Relaxed structures: TaWCSi

Biaxial strain was applied to TaWCSi in the (0001) plane. Positive strain is tensile. The atoms and the rest of the lattice relaxed, so that the only stress is the imposed one.

TaWCSi (R3m), -2% biaxial strain in the (0001) plane, relaxed in PBE (GPAW):
{"group": "R3m", "cell": {"a": 3.044, "c": 20.109}, "sites": [["C", "3a", 0, 0, 0.2473], ["Si", "3a", 0, 0, 0.7523], ["Ta", "3a", 0, 0, 0.9774], ["W", "3a", 0, 0, 0.5231]]}

TaWCSi (R3m), -1% biaxial strain in the (0001) plane, relaxed in PBE (GPAW):
{"group": "R3m", "cell": {"a": 3.076, "c": 19.871}, "sites": [["C", "3a", 0, 0, 0.7528], ["Si", "3a", 0, 0, 0.2474], ["Ta", "3a", 0, 0, 0.0231], ["W", "3a", 0, 0, 0.4767]]}

TaWCSi (R3m), +1% biaxial strain in the (0001) plane, relaxed in PBE (GPAW):
{"group": "R3m", "cell": {"a": 3.138, "c": 19.408}, "sites": [["C", "3a", 0, 0, 0.753], ["Si", "3a", 0, 0, 0.247], ["Ta", "3a", 0, 0, 0.0236], ["W", "3a", 0, 0, 0.4764]]}

TaWCSi (R3m), +2% biaxial strain in the (0001) plane, relaxed in PBE (GPAW):
{"group": "R3m", "cell": {"a": 3.169, "c": 19.161}, "sites": [["C", "3a", 0, 0, 0.753], ["Si", "3a", 0, 0, 0.2468], ["Ta", "3a", 0, 0, 0.0238], ["W", "3a", 0, 0, 0.4765]]}

TaWCSi (R3m), +2% biaxial strain in the (0001) plane, other dimensions held, relaxed in PBE (GPAW):
{"group": "R3m", "cell": {"a": 3.169, "c": 19.633}, "sites": [["C", "3a", 0, 0, 0.7531], ["Si", "3a", 0, 0, 0.2468], ["Ta", "3a", 0, 0, 0.0244], ["W", "3a", 0, 0, 0.4757]]}
